Relaxed structures: B2AsP

One point defect at a time was put into B2AsP: B vacancy; As-on-B antisite; As vacancy. The perfect cell has 32 atoms. Its lattice was held, and the atoms relaxed.

A neutral B vacancy in B2AsP (P-4m2), 32-atom cell, relaxed in r2SCAN (VASP):
{"group": "Fmm2", "cell": {"a": 13.169, "b": 13.169, "c": 9.326}, "sites": [["As", "8c", 0, 0.1176, 0.6251], ["As", "8c", 0, 0.1263, 0.1263], ["As", "16e", 0.2491, 0.1251, 0.6244], ["B", "4a", 0, 0, 0.994], ["B", "8b", 0.25, 0.25, 0.4929], ["B", "8c", 0, 0.2463, 0.4934], ["B", "8d", 0.2492, 0, 0.9937], ["B", "16e", 0.1246, 0.1242, 0.7573], ["B", "16e", 0.1253, 0.1249, 0.2569], ["P", "8d", 0.1243, 0, 0.8761], ["P", "8d", 0.1305, 0, 0.3715], ["P", "16e", 0.1248, 0.2493, 0.3751]]}

A neutral B vacancy in B2AsP (P-4m2), 32-atom cell, relaxed in PBEsol (GPAW):
{"group": "Fmm2", "cell": {"a": 13.138, "b": 13.138, "c": 9.301}, "sites": [["As", "8c", 0, 0.1161, 0.6228], ["As", "8c", 0, 0.1265, 0.1263], ["As", "16e", 0.2492, 0.125, 0.6247], ["B", "4a", 0, 0, 0.994], ["B", "8b", 0.25, 0.25, 0.4928], ["B", "8c", 0, 0.2462, 0.4933], ["B", "8d", 0.2493, 0, 0.9938], ["B", "16e", 0.1244, 0.1241, 0.757], ["B", "16e", 0.1251, 0.1248, 0.2574], ["P", "8d", 0.1243, 0, 0.876], ["P", "8d", 0.1291, 0, 0.3733], ["P", "16e", 0.1246, 0.2495, 0.3749]]}

A neutral As-on-B antisite in B2AsP (P-4m2), 32-atom cell, relaxed in r2SCAN (VASP):
{"group": "Fmm2", "cell": {"a": 13.169, "b": 13.169, "c": 9.326}, "sites": [["As", "4a", 0, 0, 0.4879], ["As", "8c", 0, 0.1228, 0.1262], ["As", "8c", 0, 0.1413, 0.6436], ["As", "16e", 0.249, 0.1262, 0.6228], ["B", "4a", 0, 0, 0.9928], ["B", "8b", 0.25, 0.25, 0.4927], ["B", "8c", 0, 0.2469, 0.9934], ["B", "8d", 0.2442, 0, 0.994], ["B", "16e", 0.1273, 0.1262, 0.761], ["B", "16e", 0.1276, 0.1269, 0.2536], ["P", "8d", 0.1225, 0, 0.8762], ["P", "8d", 0.1492, 0, 0.3549], ["P", "16e", 0.1261, 0.2493, 0.3769]]}

A neutral As-on-B antisite in B2AsP (P-4m2), 32-atom cell, relaxed in PBEsol (GPAW):
{"group": "Fmm2", "cell": {"a": 13.138, "b": 13.138, "c": 9.301}, "sites": [["As", "4a", 0, 0, 0.488], ["As", "8c", 0, 0.1228, 0.1258], ["As", "8c", 0, 0.1423, 0.6444], ["As", "16e", 0.2489, 0.1262, 0.6229], ["B", "4a", 0, 0, 0.9926], ["B", "8b", 0.25, 0.25, 0.4925], ["B", "8c", 0, 0.2469, 0.9926], ["B", "8d", 0.2444, 0, 0.9943], ["B", "16e", 0.1272, 0.1272, 0.2536], ["B", "16e", 0.1276, 0.1261, 0.7614], ["P", "8d", 0.1227, 0, 0.876], ["P", "8d", 0.1489, 0, 0.3544], ["P", "16e", 0.126, 0.2493, 0.3769]]}

A neutral As vacancy in B2AsP (P-4m2), 32-atom cell, spin-polarized, relaxed in r2SCAN (VASP):
{"group": "I-42m", "cell": {"a": 9.312, "c": 9.326}, "sites": [["As", "2b", 0, 0, 0.5], ["As", "4c", 0, 0.5, 0], ["As", "8i", 0.2443, 0.2443, 0.999], ["B", "8i", 0.1268, 0.1268, 0.1418], ["B", "8i", 0.1271, 0.1271, 0.6292], ["B", "16j", 0.124, 0.3741, 0.8687], ["P", "16j", 0.0013, 0.2486, 0.749]]}

A neutral As vacancy in B2AsP (P-4m2), 32-atom cell, spin-polarized, relaxed in PBEsol (GPAW):
{"group": "I-42m", "cell": {"a": 9.29, "c": 9.301}, "sites": [["As", "2b", 0, 0, 0.5], ["As", "4c", 0, 0.5, 0], ["As", "8i", 0.2439, 0.2439, 0.9988], ["B", "8i", 0.1252, 0.1252, 0.1407], ["B", "8i", 0.1275, 0.1275, 0.6289], ["B", "16j", 0.1243, 0.3742, 0.8683], ["P", "16j", 0.0017, 0.2485, 0.749]]}
